Computed properties of V2Mn2C3 (C2/m)

V2Mn2C3 was derived from V2Cr2C3 (C2/m) by replacing Cr by Mn.

r2SCAN: meta-GGA DFT (VASP), gave the structure
PBEsol: plane-wave DFT (GPAW), relaxed for itself
PET-OMat-S: machine-learned potential, relaxed for itself

Computing times, on virtual CPUs of a shared AMD EPYC server
Method | k-points | One run
r2SCAN (VASP) | 12×12×7 | not given
PBEsol (GPAW) | 12×12×7 | 4.9 min on 8 CPUs
mBEEF (VASP) | 12×12×7 | not given
PET-OMat-S | n/a | under 1 s on 1 CPU
One run is the wall time to compute the 7-atom cell from scratch, at fixed geometry with those k-points, plus any analysis of its bands, orbitals and charges, which differs between methods.

r2SCAN tends to overstate a metal's moments. The formation energy's elemental references include diamond-cubic C and antiferromagnetic fcc Mn. The density of states is a broadened average over interpolated bands, and can be 20% or more from the value at the Fermi level itself. Bulk V2Mn2C3 was computed with parallel spins. At its relaxed geometry under PBEsol, one antiparallel start ends within 15 meV per magnetic atom, so the true order is left open. That test may not hold for r2SCAN, which finds much larger moments.

The crystal is monoclinic (C2/m). Its primitive cell in POSCAR format:
V2Mn2C3
1.0
-5.0859 -0.0013 0.1519
-4.2438 -2.8029 0.1519
1.0128 0.3044 4.8707
C V Mn
3 2 2
Direct
0 0 0
0.2473 0.2473 0.7475
0.7527 0.7527 0.2525
0.3747 0.3747 0.1067
0.6253 0.6253 0.8933
0.135 0.135 0.3692
0.865 0.865 0.6308

At 0 K, PET-OMat-S finds no imaginary vibration in a supercell of 56 atoms.

Property | r2SCAN | PBEsol | PET-OMat-S
Formation energy (eV/atom) | −0.370 | −0.307 | −0.304
Spin moment per atom (μB) | 0.80 | 0.21 | n/a
Volume per atom (Å³) | 9.98 | 9.51 | 9.82
Bulk modulus (GPa) | n/a | n/a | 194
Density of states at E_F (states/eV per atom) | 0.37 | 0.69 | n/a

It has no band gap in r2SCAN, and the states at the Fermi level are mainly V d and Mn d.